Computed properties of Ba2SrCaTi4O12 (Imm2)

Ba2SrCaTi4O12 was modelled from BaSrTi2O6 (Cm; itself made from BaTiO3 by substitution) by replacing 50% of the Sr by Ca in an ordered pattern.

VASP relaxed the cell in LDA, with PBE PAW potentials (O, Ca_sv, Ti_sv, Sr_sv, Ba_sv), a 520 eV cutoff, Gaussian smearing of 0.02 eV. That geometry also served for the hybrid HSEsol (VASP). A copy was also relaxed with the machine-learned potential MACE-MPA-0.

Computing times, on virtual CPUs of a shared server
Method | k-points | One run
LDA (VASP) | 4×4×4 | not given
TASK (GPAW) | 4×4×4 | 15 min on 8 CPUs
HSEsol (VASP) | 2×3×2 | not given
MACE-MPA-0 | n/a | under 1 s on 1 CPU
One run is the wall time to compute the 20-atom cell from scratch, at fixed geometry with those k-points, plus any analysis of its bands, orbitals and charges, which differs between methods.

The crystal is orthorhombic (Imm2). Its primitive cell in extended XYZ format, in Å:
20
Lattice="0 5.522 0 5.5413 0 0.0113 -2.7548 -2.761 -7.7687" pbc="T T T"
O 2.721 0 -3.856
O -0.05 2.761 -3.856
O 4.076 1.388 -1.821
O 1.319 4.137 -1.832
O 4.076 4.134 -1.821
O 1.319 1.385 -1.832
O 2.627 0 -7.735
O -0.073 2.761 -7.741
O -1.443 1.376 -5.886
O 1.313 -1.373 -5.886
O -1.443 -1.376 -5.886
O 1.313 1.373 -5.886
Ti 2.802 0 -1.861
Ti 0.049 2.761 -1.871
Ti 2.828 0 -5.841
Ti 0.04 2.761 -5.852
Ca 0.21 0 -7.74
Sr -2.726 2.761 -7.746
Ba -0.007 0 -3.865
Ba 2.764 2.761 -3.847

Band gap (eV): LDA gives 1.92, HSEsol gives 3.40
Formation energy (eV/atom): LDA gives −3.544, MACE-MPA-0 gives −3.248
Volume per atom (Å³): LDA gives 11.88, MACE-MPA-0 gives 12.78
Harmonic-mean electron mass (m_e): LDA gives 0.582

In LDA the gap is indirect; the valence edge is mainly O p; the conduction edge is mainly Ti d.

At 0 K, LDA finds it unstable, with imaginary vibration at the zone centre (down to 62i cm⁻¹).